Relaxed structures: TaB

Films of TaB with (100) faces were cut to different thicknesses. Each has the bulk's composition, and bare surfaces. The in-plane lattice was held at the bulk's, and all atoms relaxed.

The (100) surface of TaB (Cmcm), 4.9 Å film, relaxed in r2SCAN (VASP):
12
Lattice="8.6926 0 0 0 3.1563 0 0 0 16.2684" pbc="T T F"
Ta 5.518 0.789 6.569
B 8.27 0.789 6.624
B 0.423 2.367 6.624
Ta 3.175 2.367 6.569
Ta 1.333 0.789 8.134
B 3.795 0.789 8.134
B 4.898 2.367 8.134
Ta 7.359 2.367 8.134
B 8.27 0.789 9.644
B 0.423 2.367 9.644
Ta 5.518 0.789 9.699
Ta 3.175 2.367 9.699

The (100) surface of TaB (Cmcm), 4.9 Å film, relaxed in PBEsol (VASP):
12
Lattice="8.6523 0 0 0 3.1456 0 0 0 16.2684" pbc="T T F"
Ta 5.505 0.786 6.579
B 8.223 0.786 6.63
B 0.429 2.359 6.63
Ta 3.148 2.359 6.579
Ta 1.329 0.786 8.134
B 3.779 0.786 8.134
B 4.873 2.359 8.134
Ta 7.324 2.359 8.134
B 8.223 0.786 9.639
B 0.429 2.359 9.639
Ta 5.505 0.786 9.689
Ta 3.148 2.359 9.689

The (100) surface of TaB (Cmcm), 6.5 Å film, relaxed in r2SCAN (VASP):
16
Lattice="8.6926 0 0 0 3.1563 0 0 0 17.9026" pbc="T T F"
B 8.275 0.789 6.54
B 0.418 2.367 6.54
Ta 5.5 0.789 6.62
Ta 3.193 2.367 6.62
Ta 1.299 0.789 8.055
Ta 7.393 2.367 8.055
B 3.822 0.789 8.217
B 4.871 2.367 8.217
B 8.168 0.789 9.686
B 0.525 2.367 9.686
Ta 5.646 0.789 9.847
Ta 3.047 2.367 9.847
Ta 1.153 0.789 11.282
Ta 7.539 2.367 11.282
B 3.929 0.789 11.362
B 4.764 2.367 11.362

The (100) surface of TaB (Cmcm), 6.5 Å film, relaxed in PBEsol (VASP):
16
Lattice="8.6523 0 0 0 3.1456 0 0 0 17.9026" pbc="T T F"
B 8.229 0.786 6.549
B 0.423 2.359 6.549
Ta 5.491 0.786 6.632
Ta 3.161 2.359 6.632
Ta 1.293 0.786 8.064
Ta 7.359 2.359 8.064
B 3.803 0.786 8.213
B 4.849 2.359 8.213
B 8.129 0.786 9.689
B 0.523 2.359 9.689
Ta 5.619 0.786 9.838
Ta 3.033 2.359 9.838
Ta 1.165 0.786 11.271
Ta 7.487 2.359 11.271
B 3.903 0.786 11.353
B 4.749 2.359 11.353

The (100) surface of TaB (Cmcm), 8.2 Å film, relaxed in r2SCAN (VASP):
20
Lattice="8.6926 0 0 0 3.1563 0 0 0 19.5367" pbc="T T F"
Ta 5.51 0.789 6.567
B 8.264 0.789 6.604
B 0.428 2.367 6.604
Ta 3.183 2.367 6.567
Ta 1.305 0.789 8.095
B 3.823 0.789 8.145
B 4.869 2.367 8.145
Ta 7.388 2.367 8.095
Ta 5.599 0.789 9.768
B 8.192 0.789 9.768
B 0.5 2.367 9.768
Ta 3.094 2.367 9.768
Ta 1.305 0.789 11.441
B 3.823 0.789 11.392
B 4.869 2.367 11.392
Ta 7.388 2.367 11.441
B 8.264 0.789 12.933
B 0.428 2.367 12.933
Ta 5.51 0.789 12.97
Ta 3.183 2.367 12.97

The (100) surface of TaB (Cmcm), 8.2 Å film, relaxed in PBEsol (VASP):
20
Lattice="8.6523 0 0 0 3.1456 0 0 0 19.5367" pbc="T T F"
Ta 5.502 0.786 6.585
B 8.218 0.786 6.613
B 0.435 2.359 6.613
Ta 3.151 2.359 6.585
Ta 1.297 0.786 8.106
B 3.806 0.786 8.149
B 4.847 2.359 8.149
Ta 7.355 2.359 8.106
Ta 5.574 0.786 9.768
B 8.149 0.786 9.768
B 0.504 2.359 9.768
Ta 3.078 2.359 9.768
Ta 1.297 0.786 11.431
B 3.806 0.786 11.388
B 4.847 2.359 11.388
Ta 7.355 2.359 11.431
B 8.218 0.786 12.924
B 0.435 2.359 12.924
Ta 5.502 0.786 12.952
Ta 3.151 2.359 12.952

The (100) surface of TaB (Cmcm), 9.8 Å film, relaxed in r2SCAN (VASP):
24
Lattice="8.6926 0 0 0 3.1563 0 0 0 21.1709" pbc="T T F"
Ta 5.501 0.789 6.588
B 8.27 0.789 6.574
B 0.422 2.367 6.574
Ta 3.192 2.367 6.588
Ta 1.31 0.789 8.063
Ta 7.383 2.367 8.063
B 3.819 0.789 8.173
B 4.874 2.367 8.173
B 8.187 0.789 9.723
B 0.506 2.367 9.723
Ta 5.606 0.789 9.796
Ta 3.087 2.367 9.796
Ta 1.259 0.789 11.375
B 3.841 0.789 11.448
B 4.852 2.367 11.448
Ta 7.433 2.367 11.375
B 8.165 0.789 12.998
B 0.527 2.367 12.998
Ta 5.656 0.789 13.108
Ta 3.037 2.367 13.108
Ta 1.154 0.789 14.583
B 3.924 0.789 14.597
B 4.769 2.367 14.597
Ta 7.538 2.367 14.583

The (100) surface of TaB (Cmcm), 9.8 Å film, relaxed in PBEsol (VASP):
24
Lattice="8.6523 0 0 0 3.1456 0 0 0 21.1709" pbc="T T F"
Ta 5.492 0.786 6.607
B 8.224 0.786 6.587
B 0.429 2.359 6.587
Ta 3.16 2.359 6.607
Ta 1.302 0.786 8.079
Ta 7.35 2.359 8.079
B 3.802 0.786 8.178
B 4.85 2.359 8.178
B 8.146 0.786 9.73
B 0.506 2.359 9.73
Ta 5.58 0.786 9.798
Ta 3.072 2.359 9.798
Ta 1.254 0.786 11.372
B 3.82 0.786 11.441
B 4.833 2.359 11.441
Ta 7.398 2.359 11.372
B 8.128 0.786 12.992
B 0.524 2.359 12.992
Ta 5.628 0.786 13.092
Ta 3.024 2.359 13.092
Ta 1.166 0.786 14.564
B 3.898 0.786 14.583
B 4.755 2.359 14.583
Ta 7.486 2.359 14.564
